Computed properties of Ca2SnHfO6 (P4mm)

Ca2SnHfO6 was derived from Pb2ZrTiO6 (P4/mmm; itself made from PbZrO3 by substitution) by replacing Zr by Sn, then replacing Ti by Hf, then relaxing it anew from a structure of space group P4mm, then replacing Pb by Ca.

How was it computed?
We optimised the atoms and lattice with plane-wave PBEsol in GPAW, keeping the symmetry. We then ran the hybrid B3LYP (VASP) on the result. For comparison we relaxed it with the machine-learned potential MACE-MPA-0.

Computing times, on virtual CPUs of a shared server
Method | k-points | One run
PBEsol (GPAW) | 4×4×6 | 4.6 min on 2 CPUs
r2SCAN (VASP) | 4×4×6 | not given
B3LYP (VASP) | 2×2×3 | not given
MACE-MPA-0 | n/a | under 1 s on 1 CPU
One run is the wall time to compute the 10-atom cell from scratch, at fixed geometry with those k-points, plus any analysis of its bands, orbitals and charges, which differs between methods.

A machine-learned potential finds that this structure, once disturbed, distorts and gains at least 112 meV per atom. The B3LYP k-mesh misses a band edge, which was reached by a step of 0.22 eV along the PBEsol bands.

Where are the atoms?
The crystal is tetragonal (P4mm). Its primitive cell in extended XYZ format, in Å:
10
Lattice="5.6974 0 0 0 5.6974 0 0 0 4.1578" pbc="T T T"
O 4.267 1.43 2.649
O 1.43 1.43 2.649
O 4.267 4.267 2.649
O 1.43 4.267 2.649
O 0 0 0.381
O 2.849 2.849 0.412
Hf 0 0 2.362
Sn 2.849 2.849 2.418
Ca 2.849 0 4.055
Ca 0 2.849 4.055

Ca has 4 O at 2.46 Å; Hf has 6 O at 1.98 to 2.18 Å; Sn has 6 O at 2.01 to 2.15 Å.

What does the calculation predict?
Band gap (eV): PBEsol gives 3.27, B3LYP gives 5.35
Formation energy (eV/atom): PBEsol gives −2.754, MACE-MPA-0 gives −2.860
Volume per atom (Å³): PBEsol gives 13.50, MACE-MPA-0 gives 13.92
Harmonic-mean electron mass (m_e): PBEsol gives 0.418

In PBEsol the gap is indirect; the valence edge is mainly O p; the conduction edge is mainly O s and Sn s.

What is known of its stability?
At 0 K, MACE-MPA-0 finds it unstable, with imaginary vibration at the zone centre (down to 61i cm⁻¹).